Relaxed structures: CoSi

In CoSi, every Co atom was replaced by Ru, Rh or Ir. Each began in the structure of CoSi, and the atoms and the lattice relaxed within its symmetry.

CoSi (P21/c), relaxed in vdW-DF-cx (VASP):
{"group": "P2_1/c", "cell": {"a": 4.337, "b": 4.357, "c": 5.16, "beta": 118.85}, "sites": [["Co", "4e", 0.1968, 0.6483, 0.8991], ["Si", "4e", 0.3031, 0.1508, 0.0845]]}

CoSi (P21/c), relaxed in MS1 (VASP):
{"group": "P2_1/c", "cell": {"a": 4.313, "b": 4.332, "c": 5.139, "beta": 118.68}, "sites": [["Co", "4e", 0.1961, 0.6488, 0.8987], ["Si", "4e", 0.3042, 0.1499, 0.0849]]}

CoSi (P21/c), relaxed in r2SCAN+SOC (our DFT code):
{"group": "P2_1/c", "cell": {"a": 4.317, "b": 4.337, "c": 5.139, "beta": 118.75}, "sites": [["Co", "4e", 0.1969, 0.6482, 0.8988], ["Si", "4e", 0.3042, 0.1496, 0.0849]]}

CoSi (P21/c), relaxed in HSE06 (our DFT code):
{"group": "P2_1/c", "cell": {"a": 4.296, "b": 4.309, "c": 5.111, "beta": 118.53}, "sites": [["Co", "4e", 0.1979, 0.6479, 0.8974], ["Si", "4e", 0.303, 0.1491, 0.0833]]}

CoSi (P21/c), relaxed in HSE12s (our DFT code):
{"group": "P2_1/c", "cell": {"a": 4.273, "b": 4.284, "c": 5.078, "beta": 118.41}, "sites": [["Co", "4e", 0.198, 0.6476, 0.8962], ["Si", "4e", 0.3037, 0.1476, 0.0821]]}

CoSi (P21/c), relaxed in optB88-vdW (SIESTA):
{"group": "P2_1/c", "cell": {"a": 4.383, "b": 4.4, "c": 5.251, "beta": 118.38}, "sites": [["Co", "4e", 0.1972, 0.6472, 0.8966], ["Si", "4e", 0.3015, 0.1503, 0.0815]]}

RuSi (P21/c), relaxed in vdW-DF-cx (VASP):
{"group": "P2_1/c", "cell": {"a": 4.611, "b": 4.646, "c": 5.397, "beta": 116.65}, "sites": [["Ru", "4e", 0.1907, 0.6477, 0.8906], ["Si", "4e", 0.305, 0.1519, 0.0686]]}

RuSi (P21/c), relaxed in MS1 (VASP):
{"group": "P2_1/c", "cell": {"a": 4.612, "b": 4.621, "c": 5.384, "beta": 116.82}, "sites": [["Ru", "4e", 0.1905, 0.6485, 0.8919], ["Si", "4e", 0.3069, 0.1532, 0.0723]]}

RuSi (P21/c), relaxed in r2SCAN+SOC (our DFT code):
{"group": "P2_1/c", "cell": {"a": 4.58, "b": 4.631, "c": 5.412, "beta": 115.69}, "sites": [["Ru", "4e", 0.1912, 0.6472, 0.888], ["Si", "4e", 0.2994, 0.1514, 0.0617]]}

RuSi (P21/c), relaxed in HSE06 (our DFT code):
{"group": "P2_1/c", "cell": {"a": 4.586, "b": 4.583, "c": 5.376, "beta": 115.5}, "sites": [["Ru", "4e", 0.1907, 0.6467, 0.8879], ["Si", "4e", 0.3012, 0.1543, 0.0638]]}

RuSi (P21/c), relaxed in HSE12s (our DFT code):
{"group": "P2_1/c", "cell": {"a": 4.571, "b": 4.562, "c": 5.364, "beta": 115.43}, "sites": [["Ru", "4e", 0.1912, 0.6467, 0.8882], ["Si", "4e", 0.3009, 0.1545, 0.064]]}

RuSi (P21/c), relaxed in optB88-vdW (SIESTA):
{"group": "P2_1/c", "cell": {"a": 4.639, "b": 4.687, "c": 5.499, "beta": 115.05}, "sites": [["Ru", "4e", 0.191, 0.6468, 0.8857], ["Si", "4e", 0.2974, 0.152, 0.0583]]}

RhSi (P21/c), relaxed in r2SCAN (our DFT code):
{"group": "P2_1/c", "cell": {"a": 4.563, "b": 4.567, "c": 5.585, "beta": 114.92}, "sites": [["Rh", "4e", 0.2, 0.6431, 0.8802], ["Si", "4e", 0.285, 0.146, 0.0555]]}

RhSi (P21/c), relaxed in PBEsol (our DFT code):
{"group": "P2_1/c", "cell": {"a": 4.571, "b": 4.57, "c": 5.532, "beta": 116.09}, "sites": [["Rh", "4e", 0.1995, 0.6459, 0.8861], ["Si", "4e", 0.2915, 0.148, 0.0654]]}

RhSi (P21/c), relaxed in r2SCAN+SOC (our DFT code):
{"group": "P2_1/c", "cell": {"a": 4.563, "b": 4.567, "c": 5.584, "beta": 114.93}, "sites": [["Rh", "4e", 0.2001, 0.6432, 0.8804], ["Si", "4e", 0.2851, 0.146, 0.0556]]}

RhSi (P21/c), relaxed in HSE06 (our DFT code):
{"group": "P2_1/c", "cell": {"a": 4.572, "b": 4.542, "c": 5.528, "beta": 115.49}, "sites": [["Rh", "4e", 0.2008, 0.6434, 0.8823], ["Si", "4e", 0.2897, 0.1466, 0.0606]]}

RhSi (P21/c), relaxed in HSE12s (our DFT code):
{"group": "P2_1/c", "cell": {"a": 4.566, "b": 4.524, "c": 5.508, "beta": 115.48}, "sites": [["Rh", "4e", 0.2012, 0.6423, 0.8812], ["Si", "4e", 0.29, 0.1458, 0.0595]]}

IrSi (P21/c), relaxed in r2SCAN+SOC (our DFT code):
{"group": "P2_1/c", "cell": {"a": 4.602, "b": 4.532, "c": 5.776, "beta": 113.56}, "sites": [["Ir", "4e", 0.2048, 0.6368, 0.8655], ["Si", "4e", 0.28, 0.141, 0.0409]]}

RuSi (P21/c), held on the lattice of CoSi, relaxed in r2SCAN (our DFT code):
{"group": "P2_1/c", "cell": {"a": 4.317, "b": 4.337, "c": 5.139, "beta": 118.73}, "sites": [["Ru", "4e", 0.1848, 0.6502, 0.8956], ["Si", "4e", 0.3239, 0.1498, 0.09]]}

RuSi (P21/c), held on the lattice of CoSi, relaxed in PBEsol (our DFT code):
{"group": "P2_1/c", "cell": {"a": 4.322, "b": 4.34, "c": 5.142, "beta": 118.82}, "sites": [["Ru", "4e", 0.1846, 0.6502, 0.8959], ["Si", "4e", 0.3235, 0.1497, 0.0899]]}

RuSi (P21/c), held on the lattice of CoSi, relaxed in r2SCAN+SOC (our DFT code):
{"group": "P2_1/c", "cell": {"a": 4.318, "b": 4.338, "c": 5.139, "beta": 118.75}, "sites": [["Ru", "4e", 0.1848, 0.6502, 0.8957], ["Si", "4e", 0.3239, 0.1497, 0.09]]}

RuSi (P21/c), held on the lattice of CoSi, relaxed in HSE06 (our DFT code):
{"group": "P2_1/c", "cell": {"a": 4.296, "b": 4.308, "c": 5.112, "beta": 118.54}, "sites": [["Ru", "4e", 0.1851, 0.6506, 0.895], ["Si", "4e", 0.3222, 0.1516, 0.0894]]}

RuSi (P21/c), held on the lattice of CoSi, relaxed in HSE12s (our DFT code):
{"group": "P2_1/c", "cell": {"a": 4.273, "b": 4.284, "c": 5.081, "beta": 118.43}, "sites": [["Ru", "4e", 0.1853, 0.6506, 0.8951], ["Si", "4e", 0.3222, 0.1518, 0.0895]]}
